Relaxed structures: MgSe

In MgSe, a fraction x of the Se atoms was replaced by S. Every composition used one cell of 12 atoms with 6 of these sites, and the atoms and the lattice relaxed.

MgSe (Cm), relaxed in HSE06 (VASP):
{"group": "Cm", "cell": {"a": 7.3, "b": 4.214, "c": 10.523, "beta": 103.37}, "sites": [["Mg", "2a", 0.0001, 0, 0.0001], ["Mg", "2a", 0.2219, 0, 0.6655], ["Mg", "2a", 0.4442, 0, 0.3329], ["Se", "2a", 0.0282, 0.5, 0.5845], ["Se", "2a", 0.0838, 0, 0.2516], ["Se", "2a", 0.3059, 0, 0.9176]]}

MgSe (Cm), relaxed in PBEsol (VASP):
{"group": "Cm", "cell": {"a": 7.293, "b": 4.212, "c": 10.5, "beta": 103.4}, "sites": [["Mg", "2a", 0.0558, 0.5, 0.6672], ["Mg", "2a", 0.2781, 0.5, 0.3346], ["Mg", "2a", 0.5, 0.5, 0], ["Se", "2a", 0.1941, 0.5, 0.0823], ["Se", "2a", 0.4162, 0.5, 0.7482], ["Se", "2a", 0.4717, 0, 0.4154]]}

MgSe (Cm), relaxed in MS1 (VASP):
{"group": "Cm", "cell": {"a": 7.324, "b": 4.229, "c": 10.58, "beta": 103.34}, "sites": [["Mg", "2a", 0.0001, 0, 0.0002], ["Mg", "2a", 0.222, 0, 0.6657], ["Mg", "2a", 0.4443, 0, 0.3332], ["Se", "2a", 0.0282, 0.5, 0.5844], ["Se", "2a", 0.0837, 0, 0.2514], ["Se", "2a", 0.3058, 0, 0.9174]]}

Mg3Se2S (Pm), relaxed in PBEsol (VASP):
{"group": "Pm", "cell": {"a": 7.178, "b": 4.143, "c": 10.32, "beta": 103.39}, "sites": [["Mg", "1a", 0.0117, 0, 0.0058], ["Mg", "1a", 0.2221, 0, 0.676], ["Mg", "1a", 0.4333, 0, 0.3309], ["Mg", "1b", 0.4891, 0.5, 0.9946], ["Mg", "1b", 0.7247, 0.5, 0.665], ["Mg", "1b", 0.9508, 0.5, 0.3235], ["S", "1a", 0.084, 0, 0.2501], ["S", "1a", 0.3057, 0, 0.9208], ["Se", "1a", 0.5245, 0, 0.5861], ["Se", "1b", 0.0312, 0.5, 0.5809], ["Se", "1b", 0.5821, 0.5, 0.2496], ["Se", "1b", 0.809, 0.5, 0.9213]]}

Mg3Se2S (Pm), relaxed in MS1 (VASP):
{"group": "Pm", "cell": {"a": 7.206, "b": 4.158, "c": 10.393, "beta": 103.34}, "sites": [["Mg", "1a", 0.0112, 0, 0.0059], ["Mg", "1a", 0.2224, 0, 0.6759], ["Mg", "1a", 0.434, 0, 0.3308], ["Mg", "1b", 0.4889, 0.5, 0.9949], ["Mg", "1b", 0.7241, 0.5, 0.6654], ["Mg", "1b", 0.9518, 0.5, 0.3248], ["S", "1a", 0.0847, 0, 0.2498], ["S", "1a", 0.3049, 0, 0.9201], ["Se", "1a", 0.5244, 0, 0.5855], ["Se", "1b", 0.0308, 0.5, 0.5817], ["Se", "1b", 0.5826, 0.5, 0.2491], ["Se", "1b", 0.8084, 0.5, 0.9207]]}

Mg3SeS2 (Pm), relaxed in HSE06 (VASP):
{"group": "Pm", "cell": {"a": 7.063, "b": 4.08, "c": 10.178, "beta": 103.38}, "sites": [["Mg", "1a", 0.2323, 0, 0.6725], ["Mg", "1a", 0.436, 0, 0.3404], ["Mg", "1a", 0.9996, 0, 0.9971], ["Mg", "1b", 0.4974, 0.5, 0.9938], ["Mg", "1b", 0.7155, 0.5, 0.6685], ["Mg", "1b", 0.9513, 0.5, 0.3248], ["S", "1a", 0.0837, 0, 0.2462], ["S", "1a", 0.3064, 0, 0.9189], ["S", "1a", 0.5292, 0, 0.5891], ["S", "1b", 0.806, 0.5, 0.9181], ["Se", "1b", 0.0293, 0.5, 0.5836], ["Se", "1b", 0.5813, 0.5, 0.2517]]}

Mg3SeS2 (Pm), relaxed in PBEsol (VASP):
{"group": "Pm", "cell": {"a": 7.055, "b": 4.077, "c": 10.157, "beta": 103.4}, "sites": [["Mg", "1a", 0.2325, 0, 0.6726], ["Mg", "1a", 0.4356, 0, 0.3407], ["Mg", "1a", 0.9995, 0, 0.9968], ["Mg", "1b", 0.4972, 0.5, 0.9935], ["Mg", "1b", 0.7156, 0.5, 0.6685], ["Mg", "1b", 0.9513, 0.5, 0.3242], ["S", "1a", 0.0836, 0, 0.2459], ["S", "1a", 0.3065, 0, 0.9193], ["S", "1a", 0.5297, 0, 0.5895], ["S", "1b", 0.8062, 0.5, 0.9183], ["Se", "1b", 0.0293, 0.5, 0.5834], ["Se", "1b", 0.5811, 0.5, 0.2519]]}

Mg3SeS2 (Pm), relaxed in r2SCAN (VASP):
{"group": "Pm", "cell": {"a": 7.055, "b": 4.077, "c": 10.177, "beta": 103.37}, "sites": [["Mg", "1a", 0.2322, 0, 0.6724], ["Mg", "1a", 0.4361, 0, 0.3406], ["Mg", "1a", 0.9998, 0, 0.9974], ["Mg", "1b", 0.4973, 0.5, 0.9937], ["Mg", "1b", 0.7159, 0.5, 0.6686], ["Mg", "1b", 0.9509, 0.5, 0.3248], ["S", "1a", 0.0836, 0, 0.2463], ["S", "1a", 0.3064, 0, 0.9187], ["S", "1a", 0.5295, 0, 0.5892], ["S", "1b", 0.8062, 0.5, 0.9181], ["Se", "1b", 0.0294, 0.5, 0.5834], ["Se", "1b", 0.5809, 0.5, 0.2515]]}

Mg3SeS2 (Pm), relaxed in MS1 (VASP):
{"group": "Pm", "cell": {"a": 7.081, "b": 4.09, "c": 10.223, "beta": 103.36}, "sites": [["Mg", "1a", 0.2324, 0, 0.6727], ["Mg", "1a", 0.4361, 0, 0.3404], ["Mg", "1a", 0.9996, 0, 0.9971], ["Mg", "1b", 0.4972, 0.5, 0.9939], ["Mg", "1b", 0.7153, 0.5, 0.6688], ["Mg", "1b", 0.9519, 0.5, 0.3252], ["S", "1a", 0.0839, 0, 0.2459], ["S", "1a", 0.3063, 0, 0.9186], ["S", "1a", 0.5289, 0, 0.5888], ["S", "1b", 0.8057, 0.5, 0.9179], ["Se", "1b", 0.0292, 0.5, 0.5837], ["Se", "1b", 0.5816, 0.5, 0.2516]]}

Mg6SeS5 (Pm), relaxed in PBEsol (VASP):
{"group": "Pm", "cell": {"a": 7.005, "b": 4.045, "c": 10.057, "beta": 103.43}, "sites": [["Mg", "1a", 0.0002, 0, 0.0035], ["Mg", "1a", 0.2132, 0, 0.6683], ["Mg", "1a", 0.4415, 0, 0.3215], ["Mg", "1b", 0.4993, 0.5, 0.9966], ["Mg", "1b", 0.7343, 0.5, 0.6724], ["Mg", "1b", 0.9429, 0.5, 0.3324], ["S", "1a", 0.0822, 0, 0.2533], ["S", "1a", 0.3038, 0, 0.9199], ["S", "1b", 0.0289, 0.5, 0.5841], ["S", "1b", 0.5844, 0.5, 0.2468], ["S", "1b", 0.8099, 0.5, 0.9226], ["Se", "1a", 0.5275, 0, 0.5832]]}

Mg6SeS5 (Pm), relaxed in r2SCAN (VASP):
{"group": "Pm", "cell": {"a": 7.004, "b": 4.045, "c": 10.079, "beta": 103.39}, "sites": [["Mg", "1a", 0.0004, 0, 0.0034], ["Mg", "1a", 0.2135, 0, 0.6681], ["Mg", "1a", 0.4418, 0, 0.3225], ["Mg", "1b", 0.4993, 0.5, 0.997], ["Mg", "1b", 0.7341, 0.5, 0.6726], ["Mg", "1b", 0.943, 0.5, 0.3325], ["S", "1a", 0.0822, 0, 0.2528], ["S", "1a", 0.3038, 0, 0.9193], ["S", "1b", 0.0285, 0.5, 0.584], ["S", "1b", 0.5841, 0.5, 0.2467], ["S", "1b", 0.8097, 0.5, 0.9223], ["Se", "1a", 0.5279, 0, 0.5834]]}

Mg6SeS5 (Pm), relaxed in MS1 (VASP):
{"group": "Pm", "cell": {"a": 7.026, "b": 4.057, "c": 10.123, "beta": 103.38}, "sites": [["Mg", "1a", 0.0002, 0, 0.0035], ["Mg", "1a", 0.2134, 0, 0.6688], ["Mg", "1a", 0.4419, 0, 0.3223], ["Mg", "1b", 0.4994, 0.5, 0.997], ["Mg", "1b", 0.7341, 0.5, 0.6724], ["Mg", "1b", 0.9434, 0.5, 0.3329], ["S", "1a", 0.0821, 0, 0.2526], ["S", "1a", 0.3037, 0, 0.9195], ["S", "1b", 0.0286, 0.5, 0.5842], ["S", "1b", 0.5843, 0.5, 0.2465], ["S", "1b", 0.8096, 0.5, 0.9218], ["Se", "1a", 0.5276, 0, 0.5832]]}

MgS (Cm), relaxed in HSE06 (VASP):
{"group": "Cm", "cell": {"a": 6.958, "b": 4.017, "c": 9.994, "beta": 103.42}, "sites": [["Mg", "2a", 0.2217, 0, 0.665], ["Mg", "2a", 0.4442, 0, 0.3325], ["Mg", "2a", 0.4999, 0.5, 0], ["S", "2a", 0.0282, 0.5, 0.5847], ["S", "2a", 0.0841, 0, 0.2521], ["S", "2a", 0.306, 0, 0.918]]}

MgS (Cm), relaxed in PBEsol (VASP):
{"group": "Cm", "cell": {"a": 6.951, "b": 4.014, "c": 9.965, "beta": 103.45}, "sites": [["Mg", "2a", 0.2216, 0, 0.6648], ["Mg", "2a", 0.4441, 0, 0.3323], ["Mg", "2a", 0.4999, 0.5, 0.9998], ["S", "2a", 0.0283, 0.5, 0.5848], ["S", "2a", 0.0841, 0, 0.2523], ["S", "2a", 0.306, 0, 0.9182]]}

MgS (Cm), relaxed in r2SCAN (VASP):
{"group": "Cm", "cell": {"a": 6.949, "b": 4.013, "c": 9.989, "beta": 103.41}, "sites": [["Mg", "2a", 0, 0, 0.0001], ["Mg", "2a", 0.0559, 0.5, 0.6674], ["Mg", "2a", 0.2781, 0.5, 0.3348], ["S", "2a", 0.194, 0.5, 0.082], ["S", "2a", 0.4162, 0.5, 0.7481], ["S", "2a", 0.4716, 0, 0.4153]]}

MgS (Cm), relaxed in MS1 (VASP):
{"group": "Cm", "cell": {"a": 6.968, "b": 4.023, "c": 10.031, "beta": 103.4}, "sites": [["Mg", "2a", 0.2217, 0, 0.6653], ["Mg", "2a", 0.4445, 0, 0.3327], ["Mg", "2a", 0.4999, 0.5, 0.0001], ["S", "2a", 0.0281, 0.5, 0.5845], ["S", "2a", 0.0841, 0, 0.2518], ["S", "2a", 0.3058, 0, 0.9178]]}
